Relaxed structures: ZrTiTe3

Films of ZrTiTe3 were cut with (010) or (100) faces. Each has the bulk's composition, and bare surfaces. Indices refer to the conventional cell of the ordered crystal (P21/m). The in-plane lattice was held at the bulk's, and all atoms relaxed.

The (100) surface of ZrTiTe3 (P21/m), 13.5 Å film, relaxed in r2SCAN:
20
Lattice="3.9647 0 0 0 9.9053 0 0 0 26.2595" pbc="T T F"
Te 0.991 9.191 6.137
Te 0.991 4.494 7.848
Zr 2.974 9.666 8.035
Ti 2.974 2.96 8.967
Te 2.974 7.318 9.677
Te 0.991 1.089 9.786
Ti 0.991 5.461 10.511
Te 2.974 3.773 11.499
Zr 0.991 8.573 11.504
Te 2.974 0.154 13.036
Te 0.991 6.298 13.223
Te 0.991 2.679 14.761
Zr 2.974 7.784 14.756
Ti 2.974 0.991 15.749
Te 2.974 5.363 16.474
Te 0.991 9.04 16.583
Ti 0.991 3.493 17.292
Zr 0.991 6.692 18.225
Te 2.974 1.959 18.412
Te 2.974 7.166 20.123

The (100) surface of ZrTiTe3 (P21/m), 13.5 Å film, relaxed in PBEsol:
20
Lattice="3.8093 0 0 0 9.8749 0 0 0 26.2595" pbc="T T F"
Te 0.952 8.722 6.388
Te 0.952 4.487 7.908
Zr 2.857 9.414 8.261
Ti 2.857 2.964 9.091
Te 2.857 7.131 9.833
Te 0.952 1.063 9.862
Ti 0.952 5.231 10.548
Te 2.857 3.6 11.637
Zr 0.952 8.552 11.603
Te 2.857 0.233 13.076
Te 0.952 6.2 13.184
Te 0.952 2.832 14.623
Zr 2.857 7.755 14.656
Ti 2.857 1.201 15.711
Te 2.857 5.369 16.397
Te 0.952 9.176 16.426
Ti 0.952 3.468 17.168
Zr 0.952 6.893 17.999
Te 2.857 1.945 18.352
Te 2.857 7.586 19.871
